Relaxed structures: Pb8Se3Te5

One point defect at a time was put into Pb8Se3Te5: Te vacancy (site 1 of 3); Pb vacancy (site 3 of 5); Se interstitial. The perfect cell has 32 atoms. Its lattice was held, and the atoms relaxed.

Pb8Se3Te5 (P2/m), relaxed in r2SCAN+rVV10 (our DFT code):
{"group": "P2/m", "cell": {"a": 8.981, "b": 6.395, "c": 10.025, "beta": 116.56}, "sites": [["Pb", "1c", 0, 0, 0.5], ["Pb", "1g", 0.5, 0, 0.5], ["Pb", "2m", 0.2308, 0, 0.0021], ["Pb", "2n", 0.1187, 0.5, 0.2588], ["Pb", "2n", 0.3621, 0.5, 0.7455], ["Se", "1f", 0, 0.5, 0.5], ["Se", "2m", 0.1273, 0, 0.2588], ["Te", "1h", 0.5, 0.5, 0.5], ["Te", "2m", 0.3781, 0, 0.7587], ["Te", "2n", 0.2525, 0.5, 0.0096]]}

Pb8Se3Te5 (P2/m), relaxed in rev-vdW-DF2 (CP2K):
{"group": "P2/m", "cell": {"a": 9.145, "b": 6.509, "c": 10.207, "beta": 116.57}, "sites": [["Pb", "1c", 0, 0, 0.5], ["Pb", "1g", 0.5, 0, 0.5], ["Pb", "2m", 0.2309, 0, 0.0018], ["Pb", "2n", 0.1187, 0.5, 0.2585], ["Pb", "2n", 0.362, 0.5, 0.7453], ["Se", "1f", 0, 0.5, 0.5], ["Se", "2m", 0.1275, 0, 0.2589], ["Te", "1h", 0.5, 0.5, 0.5], ["Te", "2m", 0.3783, 0, 0.7589], ["Te", "2n", 0.253, 0.5, 0.01]]}

A neutral Te vacancy (site 1 of 3) in Pb8Se3Te5 (P2/m), 32-atom cell, relaxed in r2SCAN (our DFT code):
31
Lattice="-4.5256 0 -9.0299 9.0443 6.4353 0.0035 9.0443 -6.4353 0.0035" pbc="T T T"
Te 6.771 -3.22 -8.991
Pb -2.413 0 -8.954
Pb 11.505 0 -8.961
Te 6.771 3.22 -8.991
Pb 2.354 0 -8.947
Pb 6.608 0 -8.87
Pb 9.149 -3.22 -6.764
Te -0.018 0 -6.845
Se 4.554 0 -6.805
Te 9.097 0 -6.843
Pb 9.149 3.22 -6.764
Pb 4.432 -3.172 -6.737
Se 13.488 0 -6.744
Pb 4.432 3.172 -6.737
Te 6.775 -3.238 -4.559
Te 6.775 3.238 -4.559
Se 2.273 -3.219 -4.544
Se 2.273 3.219 -4.544
Pb 2.133 0 -4.409
Pb 6.905 0 -4.39
Pb 11.529 0 -4.351
Pb 15.545 0 -4.224
Pb 4.438 -3.295 -2.39
Se -0.029 0 -2.381
Se 9.109 0 -2.381
Pb 4.438 3.295 -2.39
Pb 9.143 -3.173 -2.35
Pb 9.143 3.173 -2.35
Te 4.482 0 -2.222
Te 6.794 -3.226 -0.132
Te 6.794 3.226 -0.132

A neutral Te vacancy (site 1 of 3) in Pb8Se3Te5 (P2/m), 32-atom cell, relaxed in PBEsol (our DFT code):
31
Lattice="-4.4688 0 -8.8977 8.929 6.3507 0.0042 8.929 -6.3507 0.0042" pbc="T T T"
Pb -2.452 0 -8.88
Pb 2.381 0 -8.885
Te 6.693 -3.178 -8.812
Pb 6.491 0 -8.832
Te 6.693 3.178 -8.812
Te -0.096 0 -6.695
Te 9.044 0 -6.704
Pb 4.366 -3.183 -6.613
Pb 9.034 -3.173 -6.633
Se 4.504 0 -6.631
Se 13.291 0 -6.637
Pb 4.366 3.183 -6.613
Pb 9.034 3.173 -6.633
Se 2.244 -3.169 -4.453
Te 6.695 -3.175 -4.46
Se 2.244 3.169 -4.453
Te 6.695 3.175 -4.46
Pb 2.193 0 -4.448
Pb 6.735 0 -4.428
Pb 11.25 0 -4.369
Pb 15.551 0 -4.345
Pb 4.372 -3.258 -2.297
Pb 9.031 -3.159 -2.303
Se -0.002 0 -2.336
Pb 9.031 3.159 -2.303
Pb 4.372 3.258 -2.297
Te 4.443 0 -2.165
Se 8.965 0 -2.243
Te 6.704 -3.173 -0.103
Te 6.704 3.173 -0.103
Pb 15.798 0 -0.045

A neutral Te vacancy (site 1 of 3) in Pb8Se3Te5 (P2/m), 32-atom cell, relaxed in r2SCAN+rVV10 (our DFT code):
31
Lattice="-4.494 0 -8.9682 8.9807 6.3947 0.0037 8.9807 -6.3947 0.0037" pbc="T T T"
Te 6.731 -3.198 -8.921
Pb -2.423 0 -8.908
Pb 2.328 0 -8.89
Te 6.731 3.198 -8.921
Pb 6.559 0 -8.835
Te -0.041 0 -6.778
Te 9.056 0 -6.78
Pb 4.401 -3.185 -6.685
Pb 9.09 -3.201 -6.708
Se 4.53 0 -6.726
Se 13.387 0 -6.701
Pb 4.401 3.185 -6.685
Pb 9.09 3.201 -6.708
Se 2.263 -3.197 -4.51
Te 6.734 -3.216 -4.523
Se 2.263 3.197 -4.51
Te 6.734 3.216 -4.523
Pb 2.162 0 -4.42
Pb 6.81 0 -4.39
Pb 11.401 0 -4.33
Pb 15.449 0 -4.199
Pb 4.415 -3.31 -2.351
Se -0.015 0 -2.368
Pb 4.415 3.31 -2.351
Pb 9.085 -3.162 -2.334
Se 9.04 0 -2.34
Pb 9.085 3.162 -2.334
Te 4.459 0 -2.194
Te 6.751 -3.202 -0.131
Te 6.751 3.202 -0.131
Pb 15.878 0 -0.008

A neutral Te vacancy (site 1 of 3) in Pb8Se3Te5 (P2/m), 32-atom cell, relaxed in rev-vdW-DF2 (CP2K):
31
Lattice="-4.5755 0 -9.1302 9.1448 6.5092 0.0031 9.1448 -6.5092 0.0031" pbc="T T T"
Te 6.855 -3.257 -9.051
Pb -2.509 0 -9.09
Pb 2.433 0 -9.114
Pb 6.662 0 -9.078
Te 6.855 3.257 -9.051
Te -0.086 0 -6.874
Te 9.265 0 -6.88
Pb 4.474 -3.26 -6.783
Pb 9.252 -3.252 -6.807
Se 4.624 0 -6.823
Se 13.612 0 -6.824
Pb 4.474 3.26 -6.783
Pb 9.252 3.252 -6.807
Te 6.857 -3.254 -4.581
Se 2.301 -3.247 -4.571
Se 2.301 3.247 -4.571
Te 6.857 3.254 -4.581
Pb 2.245 0 -4.547
Pb 6.882 0 -4.537
Pb 11.522 0 -4.48
Pb 15.932 0 -4.45
Pb 9.249 -3.24 -2.366
Se 0.001 0 -2.403
Pb 9.249 3.24 -2.366
Pb 4.483 -3.355 -2.349
Se 9.185 0 -2.314
Pb 4.483 3.355 -2.349
Te 4.552 0 -2.229
Te 6.87 -3.251 -0.107
Pb 16.143 0 -0.051
Te 6.87 3.251 -0.107

A neutral Pb vacancy (site 3 of 5) in Pb8Se3Te5 (P2/m), 32-atom cell, relaxed in r2SCAN (our DFT code):
31
Lattice="-4.5256 0 -9.0299 9.0443 6.4353 0.0035 9.0443 -6.4353 0.0035" pbc="T T T"
Te 6.754 -3.286 -8.96
Pb 6.626 0 -8.985
Pb 11.613 0 -8.952
Te 6.754 3.286 -8.96
Te 9.066 0 -6.899
Pb 9.087 -3.224 -6.756
Te 0.076 0 -6.804
Pb 9.087 3.224 -6.756
Pb 4.458 -3.248 -6.734
Se 4.504 0 -6.73
Pb 4.458 3.248 -6.734
Se 13.402 0 -6.634
Pb 11.373 0 -4.565
Se 2.256 -3.206 -4.517
Te 6.78 -3.212 -4.514
Pb -2.146 0 -4.462
Pb 2.218 0 -4.52
Se 2.256 3.206 -4.517
Te 6.78 3.212 -4.514
Pb 6.769 0 -4.387
Se -0.052 0 -2.449
Pb 9.175 -3.262 -2.301
Pb 4.354 -3.201 -2.309
Pb 4.354 3.201 -2.309
Pb 9.175 3.262 -2.301
Te 4.567 0 -2.175
Se 8.973 0 -2.249
Te 13.537 0 -2.226
Te 6.795 -3.218 -0.084
Te 6.795 3.218 -0.084
Pb 6.998 0 -0.001

A neutral Pb vacancy (site 3 of 5) in Pb8Se3Te5 (P2/m), 32-atom cell, relaxed in PBEsol (our DFT code):
31
Lattice="-4.4688 0 -8.8977 8.929 6.3507 0.0042 8.929 -6.3507 0.0042" pbc="T T T"
Pb 6.532 0 -8.864
Pb 11.473 0 -8.861
Te 6.666 -3.252 -8.814
Te 6.666 3.252 -8.814
Te 8.959 0 -6.792
Te 0.066 0 -6.738
Pb 4.392 -3.215 -6.624
Pb 8.985 -3.178 -6.646
Se 4.452 0 -6.603
Pb 4.392 3.215 -6.624
Pb 8.985 3.178 -6.646
Se 13.263 0 -6.525
Se 2.225 -3.166 -4.456
Pb 2.193 0 -4.453
Pb 11.206 0 -4.472
Se 2.225 3.166 -4.456
Te 6.691 -3.172 -4.439
Pb -2.162 0 -4.44
Pb 6.661 0 -4.371
Te 6.691 3.172 -4.439
Se -0.063 0 -2.409
Pb 4.307 -3.16 -2.267
Pb 9.058 -3.213 -2.266
Pb 4.307 3.16 -2.267
Pb 9.058 3.213 -2.266
Se 8.893 0 -2.234
Te 13.394 0 -2.155
Te 4.496 0 -2.125
Te 6.704 -3.175 -0.09
Te 6.704 3.175 -0.09
Pb 6.903 0 -0.008

A neutral Pb vacancy (site 3 of 5) in Pb8Se3Te5 (P2/m), 32-atom cell, relaxed in r2SCAN+rVV10 (our DFT code):
31
Lattice="-4.494 0 -8.9682 8.9807 6.3947 0.0037 8.9807 -6.3947 0.0037" pbc="T T T"
Te 6.709 -3.286 -8.892
Pb 6.57 0 -8.929
Pb 11.552 0 -8.919
Te 6.709 3.286 -8.892
Te 0.055 0 -6.78
Te 9.004 0 -6.84
Pb 4.429 -3.236 -6.687
Pb 9.028 -3.202 -6.702
Se 4.468 0 -6.667
Pb 4.429 3.236 -6.687
Pb 9.028 3.202 -6.702
Se 13.343 0 -6.588
Se 2.239 -3.189 -4.49
Te 6.732 -3.192 -4.476
Pb 2.205 0 -4.501
Pb 11.287 0 -4.527
Se 2.239 3.189 -4.49
Te 6.732 3.192 -4.476
Pb -2.152 0 -4.447
Pb 6.702 0 -4.383
Se -0.045 0 -2.416
Pb 4.329 -3.179 -2.291
Pb 9.113 -3.239 -2.282
Pb 4.329 3.179 -2.291
Pb 9.113 3.239 -2.282
Se 8.928 0 -2.246
Te 13.455 0 -2.183
Te 4.507 0 -2.148
Te 6.743 -3.197 -0.085
Te 6.743 3.197 -0.085
Pb 6.935 0 -0.015

A neutral Pb vacancy (site 3 of 5) in Pb8Se3Te5 (P2/m), 32-atom cell, relaxed in rev-vdW-DF2 (CP2K):
31
Lattice="-4.5755 0 -9.1302 9.1448 6.5092 0.0031 9.1448 -6.5092 0.0031" pbc="T T T"
Pb 6.714 0 -9.086
Pb 11.754 0 -9.06
Te 6.818 -3.341 -9.05
Te 6.818 3.341 -9.05
Te 9.178 0 -6.973
Te 0.042 0 -6.931
Pb 4.499 -3.268 -6.792
Pb 9.2 -3.254 -6.823
Se 4.564 0 -6.788
Pb 4.499 3.268 -6.792
Pb 9.2 3.254 -6.823
Se 13.595 0 -6.706
Te 6.85 -3.251 -4.561
Se 2.277 -3.245 -4.579
Pb 2.218 0 -4.592
Pb 11.508 0 -4.602
Se 2.277 3.245 -4.579
Te 6.85 3.251 -4.561
Pb -2.178 0 -4.517
Pb 6.818 0 -4.451
Se -0.048 0 -2.465
Pb 9.277 -3.273 -2.335
Pb 4.409 -3.242 -2.322
Se 9.101 0 -2.293
Pb 4.409 3.242 -2.322
Pb 9.277 3.273 -2.335
Te 4.598 0 -2.187
Te 13.712 0 -2.226
Te 6.867 -3.256 -0.099
Te 6.867 3.256 -0.099
Pb 7.069 0 -0.009

A neutral Se interstitial in Pb8Se3Te5 (P2/m), 32-atom cell, relaxed in r2SCAN (our DFT code):
33
Lattice="-4.5256 0 -9.0299 9.0443 6.4353 0.0035 9.0443 -6.4353 0.0035" pbc="T T T"
Pb -2.86 -0.087 -8.982
Te 6.756 -3.257 -8.931
Pb 6.654 -0.095 -8.943
Te 6.674 3.193 -8.937
Te 9.151 0.076 -6.929
Pb 9.115 3.264 -6.805
Pb 4.435 -3.433 -6.656
Pb 9.126 -3.265 -6.725
Pb 4.406 2.946 -6.653
Se 4.559 0.007 -6.626
Se 13.453 0.042 -6.614
Te -0.163 0.086 -6.339
Pb 7.02 -0.06 -4.615
Te 6.788 -3.194 -4.483
Se 11.304 -3.145 -4.51
Pb 2.259 -0.316 -4.513
Pb 11.304 -0.194 -4.51
Te 6.775 3.241 -4.54
Se 11.304 3.199 -4.51
Pb 15.587 -0.06 -4.404
Te 4.682 0.086 -2.687
Pb 9.157 -3.489 -2.37
Se -0.041 0.007 -2.4
Se 9.155 0.042 -2.406
Pb 9.128 3.002 -2.367
Pb 4.437 3.17 -2.298
Pb 4.448 -3.172 -2.218
Te 13.457 0.076 -2.09
Te 6.889 -3.242 -0.086
Pb 15.954 -0.095 -0.076
Te 6.807 3.179 -0.092
Se 4.522 -0.121 0.002
Pb 7.378 -0.087 -0.045

A neutral Se interstitial in Pb8Se3Te5 (P2/m), 32-atom cell, relaxed in PBEsol (our DFT code):
33
Lattice="-4.4688 0 -8.8977 8.929 6.3507 0.0042 8.929 -6.3507 0.0042" pbc="T T T"
Pb -2.834 -0.058 -8.871
Te 6.689 -3.24 -8.789
Pb 6.531 -0.082 -8.809
Te 6.573 3.137 -8.795
Te 9.043 0.095 -6.847
Pb 9.007 3.266 -6.71
Pb 4.383 -3.361 -6.561
Pb 9.023 -3.172 -6.618
Pb 4.338 2.936 -6.559
Se 4.524 -0.041 -6.495
Se 13.27 -0.016 -6.534
Te -0.183 0.11 -6.238
Pb 6.961 -0.071 -4.561
Te 6.69 3.172 -4.482
Te 6.699 -3.179 -4.407
Se 11.159 -3.119 -4.442
Pb 2.23 -0.29 -4.447
Pb 11.159 -0.142 -4.442
Se 11.159 3.13 -4.442
Pb 15.357 -0.071 -4.324
Te 4.643 0.11 -2.655
Se -0.063 -0.041 -2.398
Se 9.048 -0.016 -2.35
Pb 9.051 -3.415 -2.33
Pb 9.006 2.99 -2.328
Pb 4.367 3.179 -2.272
Pb 4.382 -3.085 -2.179
Te 13.276 0.095 -2.038
Te 6.816 -3.213 -0.094
Pb 15.787 -0.082 -0.076
Te 6.7 3.111 -0.101
Se 4.465 -0.249 0.002
Pb 7.294 -0.058 -0.022

A neutral Se interstitial in Pb8Se3Te5 (P2/m), 32-atom cell, relaxed in r2SCAN+rVV10 (our DFT code):
33
Lattice="-4.494 0 -8.9682 8.9807 6.3947 0.0037 8.9807 -6.3947 0.0037" pbc="T T T"
Te 6.709 -3.246 -8.866
Pb -2.842 -0.077 -8.93
Pb 6.588 -0.086 -8.881
Te 6.63 3.166 -8.87
Te 9.093 0.07 -6.891
Pb 9.068 -3.232 -6.679
Pb 9.057 3.257 -6.749
Pb 4.402 -3.391 -6.614
Se 4.535 -0.015 -6.565
Se 13.355 0.014 -6.573
Pb 4.373 2.954 -6.609
Te -0.174 0.081 -6.292
Pb 6.983 -0.058 -4.595
Te 6.737 -3.187 -4.454
Se 11.224 -3.147 -4.479
Pb 2.243 -0.286 -4.482
Pb 11.224 -0.171 -4.479
Te 6.73 3.208 -4.506
Se 11.224 3.165 -4.479
Pb 15.465 -0.058 -4.362
Te 4.661 0.081 -2.673
Pb 9.095 -3.441 -2.352
Se -0.049 -0.015 -2.4
Se 9.093 0.014 -2.384
Pb 9.066 3.004 -2.347
Pb 4.399 3.162 -2.282
Pb 4.411 -3.138 -2.212
Te 13.355 0.07 -2.066
Te 6.837 -3.229 -0.091
Pb 15.86 -0.086 -0.076
Te 6.759 3.149 -0.095
Se 4.49 -0.136 0.002
Pb 7.329 -0.077 -0.035

A neutral Se interstitial in Pb8Se3Te5 (P2/m), 32-atom cell, relaxed in rev-vdW-DF2 (CP2K):
33
Lattice="-4.5755 0 -9.1302 9.1448 6.5092 0.0031 9.1448 -6.5092 0.0031" pbc="T T T"
Pb -2.899 -0.081 -9.095
Te 6.853 -3.307 -9.022
Pb 6.721 -0.101 -9.046
Te 6.733 3.226 -9.03
Te 9.254 0.101 -7.009
Pb 9.228 3.31 -6.889
Pb 9.233 -3.28 -6.794
Pb 4.49 -3.458 -6.732
Se 4.623 -0.019 -6.687
Se 13.598 0.01 -6.7
Pb 4.448 2.999 -6.73
Te -0.166 0.121 -6.409
Pb 7.103 -0.078 -4.661
Se 11.429 -3.181 -4.56
Pb 2.285 -0.303 -4.564
Pb 11.429 -0.171 -4.56
Se 11.429 3.225 -4.56
Te 6.849 3.279 -4.601
Te 6.865 -3.23 -4.523
Pb 15.756 -0.078 -4.46
Te 4.735 0.121 -2.718
Pb 9.266 -3.51 -2.394
Se -0.054 -0.019 -2.441
Se 9.261 0.01 -2.421
Pb 9.224 3.051 -2.392
Pb 4.482 3.229 -2.33
Pb 4.486 -3.199 -2.235
Te 13.605 0.101 -2.112
Te 6.981 -3.283 -0.094
Pb 16.138 -0.101 -0.075
Te 6.862 3.202 -0.102
Se 4.572 -0.22 0.002
Pb 7.468 -0.081 -0.032
